Relaxed structures: HgZnS2

In HgZnS2, one Zn atom in 9 was replaced by Al or Cd. All runs used one cell of 36 atoms, in which the atoms and the lattice relaxed.

Al substituting for Zn in HgZnS2 (P3m1), 1 in 9, relaxed in PBEsol (VASP):
{"group": "R3m", "cell": {"a": 11.863, "c": 19.898}, "sites": [["Al", "3a", 0, 0, 0.8886], ["Hg", "9b", 0.2198, 0.1099, 0.3943], ["Hg", "9b", 0.2204, 0.4408, 0.7254], ["Hg", "9b", 0.2221, 0.4442, 0.3904], ["S", "3a", 0, 0, 0.0015], ["S", "3a", 0, 0, 0.3379], ["S", "3a", 0, 0, 0.6716], ["S", "9b", 0.2166, 0.1083, 0.8532], ["S", "9b", 0.221, 0.1105, 0.1853], ["S", "9b", 0.2221, 0.4442, 0.1873], ["S", "18c", 0.002, 0.3339, 0.005], ["Zn", "3a", 0, 0, 0.2219], ["Zn", "3a", 0, 0, 0.5554], ["Zn", "18c", 0.0034, 0.3367, 0.8892]]}

Cd substituting for Zn in HgZnS2 (P3m1), 1 in 9, relaxed in PBEsol (VASP):
{"group": "R3m", "cell": {"a": 11.916, "c": 19.773}, "sites": [["Cd", "3a", 0, 0, 0.887], ["Hg", "9b", 0.2207, 0.4413, 0.3891], ["Hg", "9b", 0.2207, 0.4415, 0.7282], ["Hg", "9b", 0.222, 0.111, 0.3926], ["S", "3a", 0, 0, 0.0134], ["S", "3a", 0, 0, 0.3391], ["S", "3a", 0, 0, 0.6727], ["S", "9b", 0.2151, 0.4303, 0.5165], ["S", "9b", 0.2216, 0.1108, 0.5198], ["S", "9b", 0.2219, 0.4439, 0.8549], ["S", "18c", 0.0007, 0.3317, 0.005], ["Zn", "3a", 0, 0, 0.2217], ["Zn", "3a", 0, 0, 0.5554], ["Zn", "18c", 0.0025, 0.3342, 0.2213]]}
